Relaxed structures: PtTaF6

Biaxial strain was applied to PtTaF6 in the (100) plane. Positive strain is tensile. Indices refer to the conventional cell of the ordered crystal (C2/m). The atoms and the rest of the lattice relaxed, so that the only stress is the imposed one.

PtTaF6 (C2/m), relaxed in rev-vdW-DF2 (VASP):
{"group": "C2/m", "cell": {"a": 8.452, "b": 6.018, "c": 5.025, "beta": 107.81}, "sites": [["F", "4i", 0.2052, 0.5, 0.4183], ["F", "8j", 0.0811, 0.2715, 0.7841], ["Pt", "2a", 0, 0, 0], ["Ta", "2d", 0, 0.5, 0.5]]}

PtTaF6 (C2/m), relaxed in LDA (SIESTA):
{"group": "C2/m", "cell": {"a": 8.083, "b": 5.961, "c": 4.696, "beta": 108.37}, "sites": [["F", "4i", 0.2061, 0.5, 0.3978], ["F", "8j", 0.0913, 0.2721, 0.7976], ["Pt", "2a", 0, 0, 0], ["Ta", "2d", 0, 0.5, 0.5]]}

PtTaF6 (C2/m), -1.2% biaxial strain in the (100) plane, relaxed in r2SCAN+rVV10 (VASP):
{"group": "C2/m", "cell": {"a": 8.301, "b": 5.975, "c": 4.885, "beta": 108.35}, "sites": [["F", "4i", 0.204, 0.5, 0.4051], ["F", "8j", 0.0873, 0.2722, 0.7906], ["Pt", "2a", 0, 0, 0], ["Ta", "2d", 0, 0.5, 0.5]]}

PtTaF6 (C2/m), -1.2% biaxial strain in the (100) plane, relaxed in rev-vdW-DF2 (VASP):
{"group": "C2/m", "cell": {"a": 8.67, "b": 5.946, "c": 4.965, "beta": 108.8}, "sites": [["F", "4i", 0.1955, 0.5, 0.405], ["F", "8j", 0.0865, 0.2687, 0.7874], ["Pt", "2a", 0, 0, 0], ["Ta", "2d", 0, 0.5, 0.5]]}

PtTaF6 (C2/m), -1.2% biaxial strain in the (100) plane, relaxed in LDA (SIESTA):
{"group": "C2/m", "cell": {"a": 8.289, "b": 5.888, "c": 4.641, "beta": 108.88}, "sites": [["F", "4i", 0.1969, 0.5, 0.3854], ["F", "8j", 0.0953, 0.2696, 0.8], ["Pt", "2a", 0, 0, 0], ["Ta", "2d", 0, 0.5, 0.5]]}

PtTaF6 (C2/m), -2.4% biaxial strain in the (100) plane, relaxed in r2SCAN+rVV10 (VASP):
{"group": "C2/m", "cell": {"a": 8.522, "b": 5.903, "c": 4.826, "beta": 109.24}, "sites": [["F", "4i", 0.1939, 0.5, 0.3915], ["F", "8j", 0.0923, 0.269, 0.7932], ["Pt", "2a", 0, 0, 0], ["Ta", "2d", 0, 0.5, 0.5]]}

PtTaF6 (C2/m), -2.4% biaxial strain in the (100) plane, relaxed in rev-vdW-DF2 (VASP):
{"group": "C2/m", "cell": {"a": 8.875, "b": 5.874, "c": 4.906, "beta": 109.61}, "sites": [["F", "4i", 0.1864, 0.5, 0.3915], ["F", "8j", 0.0912, 0.2657, 0.79], ["Pt", "2a", 0, 0, 0], ["Ta", "2d", 0, 0.5, 0.5]]}

PtTaF6 (C2/m), -2.4% biaxial strain in the (100) plane, relaxed in LDA (SIESTA):
{"group": "C2/m", "cell": {"a": 8.513, "b": 5.816, "c": 4.585, "beta": 109.3}, "sites": [["F", "4i", 0.1872, 0.5, 0.3715], ["F", "8j", 0.099, 0.2666, 0.8011], ["Pt", "2a", 0, 0, 0], ["Ta", "2d", 0, 0.5, 0.5]]}

PtTaF6 (C2/m), -3.6% biaxial strain in the (100) plane, relaxed in r2SCAN+rVV10 (VASP):
{"group": "C2/m", "cell": {"a": 8.754, "b": 5.83, "c": 4.768, "beta": 109.95}, "sites": [["F", "4i", 0.1837, 0.5, 0.3769], ["F", "8j", 0.0965, 0.2655, 0.7944], ["Pt", "2a", 0, 0, 0], ["Ta", "2d", 0, 0.5, 0.5]]}

PtTaF6 (C2/m), -3.6% biaxial strain in the (100) plane, relaxed in rev-vdW-DF2 (VASP):
{"group": "C2/m", "cell": {"a": 9.088, "b": 5.802, "c": 4.847, "beta": 110.28}, "sites": [["F", "4i", 0.1776, 0.5, 0.3783], ["F", "8j", 0.0951, 0.2625, 0.7917], ["Pt", "2a", 0, 0, 0], ["Ta", "2d", 0, 0.5, 0.5]]}

PtTaF6 (C2/m), -3.6% biaxial strain in the (100) plane, relaxed in LDA (SIESTA):
{"group": "C2/m", "cell": {"a": 8.726, "b": 5.745, "c": 4.53, "beta": 109.73}, "sites": [["F", "4i", 0.1776, 0.5, 0.3562], ["F", "8j", 0.1025, 0.2629, 0.8008], ["Pt", "2a", 0, 0, 0], ["Ta", "2d", 0, 0.5, 0.5]]}

PtTaF6 (C2/m), -3.6% biaxial strain in the (100) plane, other dimensions held, relaxed in r2SCAN+rVV10 (VASP):
{"group": "C2/m", "cell": {"a": 8.04, "b": 5.83, "c": 4.767, "beta": 106.94}, "sites": [["F", "4i", 0.2056, 0.5, 0.385], ["F", "8j", 0.0962, 0.2724, 0.796], ["Pt", "2a", 0, 0, 0], ["Ta", "2d", 0, 0.5, 0.5]]}

PtTaF6 (C2/m), -3.6% biaxial strain in the (100) plane, other dimensions held, relaxed in rev-vdW-DF2 (VASP):
{"group": "C2/m", "cell": {"a": 8.423, "b": 5.802, "c": 4.844, "beta": 107.21}, "sites": [["F", "4i", 0.1939, 0.5, 0.377], ["F", "8j", 0.0961, 0.2671, 0.7894], ["Pt", "2a", 0, 0, 0], ["Ta", "2d", 0, 0.5, 0.5]]}

PtTaF6 (C2/m), -3.6% biaxial strain in the (100) plane, other dimensions held, relaxed in LDA (SIESTA):
{"group": "C2/m", "cell": {"a": 8.06, "b": 5.745, "c": 4.527, "beta": 107.86}, "sites": [["F", "4i", 0.1974, 0.5, 0.3656], ["F", "8j", 0.1039, 0.269, 0.8043], ["Pt", "2a", 0, 0, 0], ["Ta", "2d", 0, 0.5, 0.5]]}
